Relaxed structures: Pb3SnTe4

Biaxial strain was applied to Pb3SnTe4 in the (001) plane. Positive strain is tensile. The atoms and the rest of the lattice relaxed, so that the only stress is the imposed one.

Pb3SnTe4 (P4/mmm), relaxed in PBE (VASP):
{"group": "P4/mmm", "cell": {"a": 4.614, "c": 13.089}, "sites": [["Pb", "1b", 0, 0, 0.5], ["Pb", "2h", 0.5, 0.5, 0.2491], ["Sn", "1a", 0, 0, 0], ["Te", "1c", 0.5, 0.5, 0], ["Te", "1d", 0.5, 0.5, 0.5], ["Te", "2g", 0, 0, 0.2466]]}

Pb3SnTe4 (P4/mmm), -2.4% biaxial strain in the (001) plane, relaxed in PBE (VASP):
{"group": "P4/mmm", "cell": {"a": 4.503, "c": 13.11}, "sites": [["Pb", "1b", 0, 0, 0.5], ["Pb", "2h", 0.5, 0.5, 0.2492], ["Sn", "1a", 0, 0, 0], ["Te", "1c", 0.5, 0.5, 0], ["Te", "1d", 0.5, 0.5, 0.5], ["Te", "2g", 0, 0, 0.2463]]}

Pb3SnTe4 (P4/mmm), -1.2% biaxial strain in the (001) plane, relaxed in PBE (VASP):
{"group": "P4/mmm", "cell": {"a": 4.559, "c": 13.099}, "sites": [["Pb", "1b", 0, 0, 0.5], ["Pb", "2h", 0.5, 0.5, 0.2491], ["Sn", "1a", 0, 0, 0], ["Te", "1c", 0.5, 0.5, 0], ["Te", "1d", 0.5, 0.5, 0.5], ["Te", "2g", 0, 0, 0.2465]]}

Pb3SnTe4 (P4/mmm), +1.2% biaxial strain in the (001) plane, relaxed in PBE (VASP):
{"group": "P4/mmm", "cell": {"a": 4.669, "c": 13.079}, "sites": [["Pb", "1b", 0, 0, 0.5], ["Pb", "2h", 0.5, 0.5, 0.249], ["Sn", "1a", 0, 0, 0], ["Te", "1c", 0.5, 0.5, 0], ["Te", "1d", 0.5, 0.5, 0.5], ["Te", "2g", 0, 0, 0.2467]]}

Pb3SnTe4 (P4/mmm), +2.4% biaxial strain in the (001) plane, relaxed in PBE (VASP):
{"group": "P4/mmm", "cell": {"a": 4.725, "c": 13.068}, "sites": [["Pb", "1b", 0, 0, 0.5], ["Pb", "2h", 0.5, 0.5, 0.249], ["Sn", "1a", 0, 0, 0], ["Te", "1c", 0.5, 0.5, 0], ["Te", "1d", 0.5, 0.5, 0.5], ["Te", "2g", 0, 0, 0.2468]]}

Pb3SnTe4 (P4/mmm), +2.4% biaxial strain in the (001) plane, other dimensions held, relaxed in PBE (VASP):
{"group": "P4/mmm", "cell": {"a": 4.725, "c": 13.089}, "sites": [["Pb", "1b", 0, 0, 0.5], ["Pb", "2h", 0.5, 0.5, 0.249], ["Sn", "1a", 0, 0, 0], ["Te", "1c", 0.5, 0.5, 0], ["Te", "1d", 0.5, 0.5, 0.5], ["Te", "2g", 0, 0, 0.2468]]}
